Relaxed structures: Ga4Al3As7

One point defect at a time was put into Ga4Al3As7: Al vacancy (site 1 of 3); Al-on-As antisite (site 3 of 7). The perfect cell has 42 atoms. Its lattice was held, and the atoms relaxed.

Ga4Al3As7 (Cm), relaxed in PBE (GPAW):
{"group": "Cm", "cell": {"a": 17.713, "b": 4.074, "c": 9.964, "beta": 111.95}, "sites": [["Al", "2a", 0.2142, 0.5, 0.1423], ["Al", "2a", 0.2854, 0, 0.8568], ["Al", "2a", 0.3568, 0.5, 0.5717], ["As", "2a", 0.0716, 0.5, 0.464], ["As", "2a", 0.1437, 0, 0.1776], ["As", "2a", 0.2152, 0.5, 0.8936], ["As", "2a", 0.2866, 0, 0.6083], ["As", "2a", 0.3563, 0.5, 0.3222], ["As", "2a", 0.4279, 0, 0.0352], ["As", "2a", 0.4994, 0.5, 0.7492], ["Ga", "2a", 0, 0, 0.0004], ["Ga", "2a", 0.0716, 0.5, 0.7146], ["Ga", "2a", 0.1431, 0, 0.4281], ["Ga", "2a", 0.4282, 0, 0.286]]}

A neutral Al vacancy (site 1 of 3) in Ga4Al3As7 (Cm), 42-atom cell, spin-polarized, relaxed in PBE (GPAW):
41
Lattice="-3.727 0 9.2404 8.8563 -6.1106 0.0019 8.8563 6.1106 0.0019" pbc="T T T"
Ga 8.864 -2.037 0.021
As 13.586 -2.037 0.715
As 4.643 0.009 0.985
As 13.499 2.028 0.987
Al 3.264 -2.037 1.317
Al 12.171 -0.065 1.306
Al 3.314 2.102 1.304
As 7.915 2.054 2.311
As 7.915 6.093 2.311
As 7.939 -2.037 2.356
Ga 6.519 -4.082 2.648
Ga 6.519 0.009 2.648
Ga 6.428 4.074 2.559
As 2.324 -2.037 3.621
As 11.196 -0.01 3.612
As 2.339 2.047 3.61
Al 0.941 0.007 3.948
Al 9.797 2.03 3.95
Al 9.801 -2.037 4.04
As 5.568 4.074 4.931
As 5.618 -4.064 4.987
As 5.618 -0.009 4.987
Ga 4.198 -2.037 5.3
Ga 13.016 -0.009 5.344
Ga 4.16 2.046 5.342
As 0.018 0.001 6.26
As 8.874 2.036 6.262
As 9.066 -2.037 6.427
Ga 7.531 -4.024 6.623
Ga 7.531 -0.049 6.623
Ga 7.449 4.074 6.583
As 3.254 -2.037 7.612
As 11.994 -0.127 7.611
As 3.138 2.164 7.609
Al 1.871 0.037 7.925
Al 10.727 2 7.927
As 6.535 -4.079 8.916
As 6.535 0.005 8.916
As 6.52 4.074 8.909
Ga 13.921 -0.016 9.206
Ga 5.065 2.053 9.204

A neutral Al-on-As antisite (site 3 of 7) in Ga4Al3As7 (Cm), 42-atom cell, spin-polarized, relaxed in PBE (GPAW):
42
Lattice="-3.727 0 9.2404 8.8563 -6.1106 0.0019 8.8563 6.1106 0.0019" pbc="T T T"
Ga -0.005 -0.001 0.021
Ga 8.852 2.038 0.023
As 13.505 -2.037 1.026
As 4.657 -0.008 0.974
As 13.514 2.045 0.976
Al 3.271 -2.037 1.321
Al 12.131 0.015 1.307
Al 3.275 2.022 1.305
As 7.923 -2.037 2.291
As 7.916 2.04 2.335
As 7.916 6.107 2.335
Ga 6.518 -4.072 2.646
Ga 6.518 -0.002 2.646
Ga 6.52 4.074 2.682
As 2.318 -2.037 3.611
As 11.182 0.015 3.599
As 2.326 2.022 3.597
Al 9.816 -2.037 3.881
Al 0.935 -0.004 3.96
Al 9.791 2.041 3.961
As 5.587 -4.085 4.961
As 5.587 0.012 4.961
As 5.579 4.074 4.984
Ga 4.197 -2.037 5.265
Ga 13.026 -0.005 5.282
Ga 4.169 2.042 5.28
Al 8.873 -2.037 6.25
As 0.015 -0.018 6.266
As 8.872 2.055 6.268
Ga 7.476 -4.086 6.603
Ga 7.476 0.013 6.603
Ga 7.459 4.074 6.616
As 3.254 -2.037 7.575
As 12.114 0.015 7.606
As 3.257 2.022 7.604
Al 1.866 -0.012 7.918
Al 10.722 2.049 7.92
Al 10.775 -2.037 8.002
As 6.531 -4.08 8.919
As 6.531 0.006 8.919
As 6.53 4.074 8.928
Ga 5.132 -2.037 9.211
